Relaxed structures: Sr2FeIr4Ge3

A uniaxial stress strained Sr2FeIr4Ge3 along [110]. Positive strain is tensile. Indices refer to the conventional cell of the ordered crystal (P-4m2). The atoms and the rest of the lattice relaxed, so that the only stress is the imposed one.

Sr2FeIr4Ge3 (P-4m2), spin-polarized, relaxed in PBEsol (VASP):
{"group": "P-4m2", "cell": {"a": 4.198, "c": 10.32}, "sites": [["Fe", "1a", 0, 0, 0], ["Ge", "1b", 0.5, 0.5, 0], ["Ge", "2g", 0, 0.5, 0.6285], ["Ir", "1c", 0.5, 0.5, 0.5], ["Ir", "1d", 0, 0, 0.5], ["Ir", "2g", 0, 0.5, 0.8722], ["Sr", "2g", 0, 0.5, 0.2484]]}

Sr2FeIr4Ge3 (P-4m2), -1.5% uniaxial strain along [110], spin-polarized, relaxed in PBEsol (VASP):
{"group": "C222", "cell": {"a": 5.849, "b": 5.949, "c": 10.4}, "sites": [["Fe", "2a", 0, 0, 0], ["Ge", "2b", 0, 0.5, 0], ["Ge", "4k", 0.25, 0.25, 0.6288], ["Ir", "2c", 0, 0.5, 0.5], ["Ir", "2d", 0, 0, 0.5], ["Ir", "4k", 0.25, 0.25, 0.8713], ["Sr", "4k", 0.25, 0.25, 0.2484]]}

Sr2FeIr4Ge3 (P-4m2), -1.5% uniaxial strain along [110], spin-polarized, relaxed in r2SCAN (VASP):
{"group": "C222", "cell": {"a": 5.888, "b": 5.99, "c": 10.5}, "sites": [["Fe", "2a", 0, 0, 0], ["Ge", "2b", 0, 0.5, 0], ["Ge", "4k", 0.25, 0.25, 0.6266], ["Ir", "2c", 0, 0.5, 0.5], ["Ir", "2d", 0, 0, 0.5], ["Ir", "4k", 0.25, 0.25, 0.8699], ["Sr", "4k", 0.25, 0.25, 0.2495]]}

Sr2FeIr4Ge3 (P-4m2), -0.75% uniaxial strain along [110], spin-polarized, relaxed in PBEsol (VASP):
{"group": "C222", "cell": {"a": 5.893, "b": 5.944, "c": 10.359}, "sites": [["Fe", "2a", 0, 0, 0], ["Ge", "2b", 0, 0.5, 0], ["Ge", "4k", 0.25, 0.25, 0.6286], ["Ir", "2c", 0, 0.5, 0.5], ["Ir", "2d", 0, 0, 0.5], ["Ir", "4k", 0.25, 0.25, 0.8717], ["Sr", "4k", 0.25, 0.25, 0.2484]]}

Sr2FeIr4Ge3 (P-4m2), -0.75% uniaxial strain along [110], spin-polarized, relaxed in r2SCAN (VASP):
{"group": "C222", "cell": {"a": 5.933, "b": 5.984, "c": 10.461}, "sites": [["Fe", "2a", 0, 0, 0], ["Ge", "2b", 0, 0.5, 0], ["Ge", "4k", 0.25, 0.25, 0.6265], ["Ir", "2c", 0, 0.5, 0.5], ["Ir", "2d", 0, 0, 0.5], ["Ir", "4k", 0.25, 0.25, 0.8702], ["Sr", "4k", 0.25, 0.25, 0.2495]]}

Sr2FeIr4Ge3 (P-4m2), +0.75% uniaxial strain along [110], spin-polarized, relaxed in PBEsol (VASP):
{"group": "C222", "cell": {"a": 5.931, "b": 5.982, "c": 10.281}, "sites": [["Fe", "2a", 0, 0, 0], ["Ge", "2b", 0, 0.5, 0], ["Ge", "4k", 0.25, 0.25, 0.3716], ["Ir", "2c", 0, 0.5, 0.5], ["Ir", "2d", 0, 0, 0.5], ["Ir", "4k", 0.25, 0.25, 0.1274], ["Sr", "4k", 0.25, 0.25, 0.7516]]}

Sr2FeIr4Ge3 (P-4m2), +0.75% uniaxial strain along [110], spin-polarized, relaxed in r2SCAN (VASP):
{"group": "C222", "cell": {"a": 5.971, "b": 6.022, "c": 10.385}, "sites": [["Fe", "2a", 0, 0, 0], ["Ge", "2b", 0, 0.5, 0], ["Ge", "4k", 0.25, 0.25, 0.3737], ["Ir", "2c", 0, 0.5, 0.5], ["Ir", "2d", 0, 0, 0.5], ["Ir", "4k", 0.25, 0.25, 0.1291], ["Sr", "4k", 0.25, 0.25, 0.7506]]}

Sr2FeIr4Ge3 (P-4m2), +1.5% uniaxial strain along [110], spin-polarized, relaxed in PBEsol (VASP):
{"group": "C222", "cell": {"a": 5.923, "b": 6.027, "c": 10.246}, "sites": [["Fe", "2a", 0, 0, 0], ["Ge", "2b", 0, 0.5, 0], ["Ge", "4k", 0.25, 0.25, 0.3717], ["Ir", "2c", 0, 0.5, 0.5], ["Ir", "2d", 0, 0, 0.5], ["Ir", "4k", 0.25, 0.25, 0.127], ["Sr", "4k", 0.25, 0.25, 0.7516]]}

Sr2FeIr4Ge3 (P-4m2), +1.5% uniaxial strain along [110], spin-polarized, relaxed in r2SCAN (VASP):
{"group": "C222", "cell": {"a": 5.965, "b": 6.067, "c": 10.348}, "sites": [["Fe", "2a", 0, 0, 0], ["Ge", "2b", 0, 0.5, 0], ["Ge", "4k", 0.25, 0.25, 0.3738], ["Ir", "2c", 0, 0.5, 0.5], ["Ir", "2d", 0, 0, 0.5], ["Ir", "4k", 0.25, 0.25, 0.1288], ["Sr", "4k", 0.25, 0.25, 0.7507]]}

Sr2FeIr4Ge3 (P-4m2), +1.5% uniaxial strain along [110], other dimensions held, spin-polarized, relaxed in PBEsol (VASP):
{"group": "C222", "cell": {"a": 5.938, "b": 6.027, "c": 10.319}, "sites": [["Fe", "2a", 0, 0, 0], ["Ge", "2b", 0, 0.5, 0], ["Ge", "4k", 0.25, 0.25, 0.372], ["Ir", "2c", 0, 0.5, 0.5], ["Ir", "2d", 0, 0, 0.5], ["Ir", "4k", 0.25, 0.25, 0.1272], ["Sr", "4k", 0.25, 0.25, 0.7516]]}

Sr2FeIr4Ge3 (P-4m2), +1.5% uniaxial strain along [110], other dimensions held, spin-polarized, relaxed in r2SCAN (VASP):
{"group": "C222", "cell": {"a": 5.977, "b": 6.067, "c": 10.423}, "sites": [["Fe", "2a", 0, 0, 0], ["Ge", "2b", 0, 0.5, 0], ["Ge", "4k", 0.25, 0.25, 0.3741], ["Ir", "2c", 0, 0.5, 0.5], ["Ir", "2d", 0, 0, 0.5], ["Ir", "4k", 0.25, 0.25, 0.1288], ["Sr", "4k", 0.25, 0.25, 0.7506]]}
